Relaxed structures: ZnF2

In ZnF2, every Zn atom was replaced by Mg or Cd. Each began in the structure of ZnF2, and the atoms and the lattice relaxed within its symmetry.

ZnF2 (P42/mnm), relaxed in WC (SIESTA):
{"group": "P4_2/mnm", "cell": {"a": 4.642, "c": 3.162}, "sites": [["F", "4f", 0.196, 0.804, 0.5], ["Zn", "2a", 0, 0, 0]]}

MgF2 (P42/mnm), relaxed in WC (SIESTA):
{"group": "P4_2/mnm", "cell": {"a": 4.64, "c": 3.105}, "sites": [["F", "4f", 0.1958, 0.8042, 0.5], ["Mg", "2a", 0, 0, 0]]}

CdF2 (P42/mnm), relaxed in PBEsol (GPAW):
{"group": "P4_2/mnm", "cell": {"a": 5.101, "c": 3.499}, "sites": [["Cd", "2a", 0, 0, 0], ["F", "4f", 0.1931, 0.8069, 0.5]]}

CdF2 (P42/mnm), relaxed in WC (SIESTA):
{"group": "P4_2/mnm", "cell": {"a": 5.044, "c": 3.524}, "sites": [["Cd", "2a", 0, 0, 0], ["F", "4f", 0.192, 0.808, 0.5]]}
